Relaxed structures: MgAgZn2Te4

In MgAgZn2Te4, every Zn atom was replaced by Cd or Hg. Each began in the structure of MgAgZn2Te4, and the atoms and the lattice relaxed within its symmetry.

MgAgZn2Te4 (Ama2), relaxed in SOGGA (VASP):
{"group": "Ama2", "cell": {"a": 8.652, "b": 8.872, "c": 12.246}, "sites": [["Ag", "4a", 0, 0, 0.9985], ["Mg", "4b", 0.25, 0.2567, 0.2491], ["Te", "4b", 0.25, 0.0154, 0.6209], ["Te", "4b", 0.25, 0.4928, 0.6276], ["Te", "8c", 0.011, 0.2558, 0.8784], ["Zn", "4a", 0, 0, 0.4975], ["Zn", "4b", 0.25, 0.2529, 0.7496]]}

MgAgZn2Te4 (Ama2), relaxed in HSEsol (our DFT code):
{"group": "Ama2", "cell": {"a": 8.623, "b": 8.906, "c": 12.36}, "sites": [["Ag", "4a", 0, 0, 0.9981], ["Mg", "4b", 0.25, 0.2572, 0.2489], ["Te", "4b", 0.25, 0.0138, 0.6214], ["Te", "4b", 0.25, 0.4932, 0.6294], ["Te", "8c", 0.0096, 0.2567, 0.8776], ["Zn", "4a", 0, 0, 0.4971], ["Zn", "4b", 0.25, 0.2511, 0.7499]]}

MgAgCd2Te4 (Ama2), relaxed in PBEsol (our DFT code):
{"group": "Ama2", "cell": {"a": 8.987, "b": 9.082, "c": 12.892}, "sites": [["Ag", "4a", 0, 0, 0.0031], ["Cd", "4a", 0, 0, 0.496], ["Cd", "4b", 0.25, 0.2524, 0.7503], ["Mg", "4b", 0.25, 0.2484, 0.2492], ["Te", "4b", 0.25, 0.0001, 0.1213], ["Te", "4b", 0.25, 0.4992, 0.1255], ["Te", "8c", 0.0014, 0.2568, 0.3774]]}

MgAgCd2Te4 (Ama2), relaxed in SOGGA (VASP):
{"group": "Ama2", "cell": {"a": 8.952, "b": 9.053, "c": 12.842}, "sites": [["Ag", "4a", 0, 0, 0.0033], ["Cd", "4a", 0, 0, 0.4957], ["Cd", "4b", 0.25, 0.2522, 0.7503], ["Mg", "4b", 0.25, 0.2476, 0.249], ["Te", "4b", 0.25, 0.4989, 0.1255], ["Te", "4b", 0.25, 0.4994, 0.6208], ["Te", "8c", 0.0015, 0.2576, 0.3777]]}

MgAgCd2Te4 (Ama2), relaxed in HSE06 (our DFT code):
{"group": "Ama2", "cell": {"a": 9.034, "b": 9.217, "c": 13.068}, "sites": [["Ag", "4a", 0, 0, 0.0023], ["Cd", "4a", 0, 0, 0.4955], ["Cd", "4b", 0.25, 0.2502, 0.7503], ["Mg", "4b", 0.25, 0.2504, 0.249], ["Te", "4b", 0.25, 0.0012, 0.1247], ["Te", "4b", 0.25, 0.4979, 0.1259], ["Te", "8c", 0.0029, 0.2548, 0.3762]]}

MgAgCd2Te4 (Ama2), relaxed in HSEsol (our DFT code):
{"group": "Ama2", "cell": {"a": 8.924, "b": 9.111, "c": 12.886}, "sites": [["Ag", "4a", 0, 0, 0.0022], ["Cd", "4a", 0, 0, 0.4955], ["Cd", "4b", 0.25, 0.2507, 0.7502], ["Mg", "4b", 0.25, 0.2497, 0.2487], ["Te", "4b", 0.25, 0.4989, 0.1257], ["Te", "4b", 0.25, 0.4999, 0.6234], ["Te", "8c", 0.002, 0.2554, 0.3772]]}

MgAgHg2Te4 (Ama2), relaxed in PBEsol (our DFT code):
{"group": "Ama2", "cell": {"a": 9.013, "b": 9.058, "c": 12.915}, "sites": [["Ag", "4a", 0, 0, 0.0034], ["Hg", "4a", 0, 0, 0.4956], ["Hg", "4b", 0.25, 0.2569, 0.7507], ["Mg", "4b", 0.25, 0.2457, 0.2492], ["Te", "4b", 0.25, 0.0002, 0.1196], ["Te", "4b", 0.25, 0.4996, 0.1263], ["Te", "8c", 0.0014, 0.2582, 0.3776]]}

MgAgHg2Te4 (Ama2), relaxed in SOGGA (VASP):
{"group": "Ama2", "cell": {"a": 8.979, "b": 9.024, "c": 12.868}, "sites": [["Ag", "4a", 0, 0, 0.0036], ["Hg", "4a", 0, 0, 0.4954], ["Hg", "4b", 0.25, 0.2567, 0.7507], ["Mg", "4b", 0.25, 0.2453, 0.2492], ["Te", "4b", 0.25, 0.4997, 0.6192], ["Te", "4b", 0.25, 0.4997, 0.1261], ["Te", "8c", 0.0011, 0.2587, 0.3779]]}

MgAgHg2Te4 (Ama2), relaxed in HSE06 (our DFT code):
{"group": "Ama2", "cell": {"a": 9.068, "b": 9.153, "c": 13.075}, "sites": [["Ag", "4a", 0, 0, 0.0031], ["Hg", "4a", 0, 0, 0.4954], ["Hg", "4b", 0.25, 0.2556, 0.751], ["Mg", "4b", 0.25, 0.2476, 0.249], ["Te", "4b", 0.25, 0.0011, 0.123], ["Te", "4b", 0.25, 0.4993, 0.1262], ["Te", "8c", 0.0023, 0.2559, 0.3762]]}

MgAgHg2Te4 (Ama2), relaxed in HSEsol (our DFT code):
{"group": "Ama2", "cell": {"a": 8.964, "b": 9.042, "c": 12.898}, "sites": [["Ag", "4a", 0, 0, 0.003], ["Hg", "4a", 0, 0, 0.4955], ["Hg", "4b", 0.25, 0.2557, 0.7509], ["Mg", "4b", 0.25, 0.2467, 0.2489], ["Te", "4b", 0.25, 0.4998, 0.6216], ["Te", "4b", 0.25, 0.5, 0.126], ["Te", "8c", 0.0014, 0.2564, 0.377]]}

MgAgCd2Te4 (Ama2), held on the lattice of MgAgZn2Te4, relaxed in r2SCAN (our DFT code):
{"group": "Ama2", "cell": {"a": 8.75, "b": 8.966, "c": 12.438}, "sites": [["Ag", "4a", 0, 0, 0.0093], ["Cd", "4a", 0, 0, 0.4875], ["Cd", "4b", 0.25, 0.245, 0.7495], ["Mg", "4b", 0.25, 0.255, 0.2478], ["Te", "4b", 0.25, 0.0019, 0.1305], ["Te", "4b", 0.25, 0.497, 0.1211], ["Te", "8c", 0.0042, 0.2624, 0.3772]]}

MgAgCd2Te4 (Ama2), held on the lattice of MgAgZn2Te4, relaxed in PBEsol (our DFT code):
{"group": "Ama2", "cell": {"a": 8.687, "b": 8.894, "c": 12.305}, "sites": [["Ag", "4a", 0, 0, 0.0043], ["Cd", "4a", 0, 0, 0.4925], ["Cd", "4b", 0.25, 0.253, 0.7499], ["Mg", "4b", 0.25, 0.2518, 0.2476], ["Te", "4b", 0.25, 0.0005, 0.6254], ["Te", "4b", 0.25, 0.0027, 0.1244], ["Te", "8c", 0.0031, 0.2589, 0.378]]}

MgAgCd2Te4 (Ama2), held on the lattice of MgAgZn2Te4, relaxed in SOGGA (VASP):
{"group": "Ama2", "cell": {"a": 8.652, "b": 8.872, "c": 12.247}, "sites": [["Ag", "4a", 0, 0, 0.028], ["Cd", "4a", 0, 0, 0.4669], ["Cd", "4b", 0.25, 0.1982, 0.7557], ["Mg", "4b", 0.25, 0.2434, 0.2404], ["Te", "4b", 0.25, 0.4696, 0.6474], ["Te", "4b", 0.25, 0.4783, 0.1033], ["Te", "8c", 0.0099, 0.2803, 0.3792]]}

MgAgCd2Te4 (Ama2), held on the lattice of MgAgZn2Te4, relaxed in HSE06 (our DFT code):
{"group": "Ama2", "cell": {"a": 8.723, "b": 9.005, "c": 12.53}, "sites": [["Ag", "4a", 0, 0, 0.0048], ["Cd", "4a", 0, 0, 0.4908], ["Cd", "4b", 0.25, 0.2442, 0.7505], ["Mg", "4b", 0.25, 0.2494, 0.2465], ["Te", "4b", 0.25, 0.4951, 0.1244], ["Te", "4b", 0.25, 0.4977, 0.6283], ["Te", "8c", 0.0053, 0.2586, 0.3774]]}

MgAgCd2Te4 (Ama2), held on the lattice of MgAgZn2Te4, relaxed in HSEsol (our DFT code):
{"group": "Ama2", "cell": {"a": 8.626, "b": 8.905, "c": 12.356}, "sites": [["Ag", "4a", 0, 0, 0.0068], ["Cd", "4a", 0, 0, 0.4896], ["Cd", "4b", 0.25, 0.2183, 0.7571], ["Mg", "4b", 0.25, 0.2258, 0.2403], ["Te", "4b", 0.25, 0.4687, 0.6284], ["Te", "4b", 0.25, 0.4782, 0.123], ["Te", "8c", 0.0111, 0.2606, 0.3774]]}
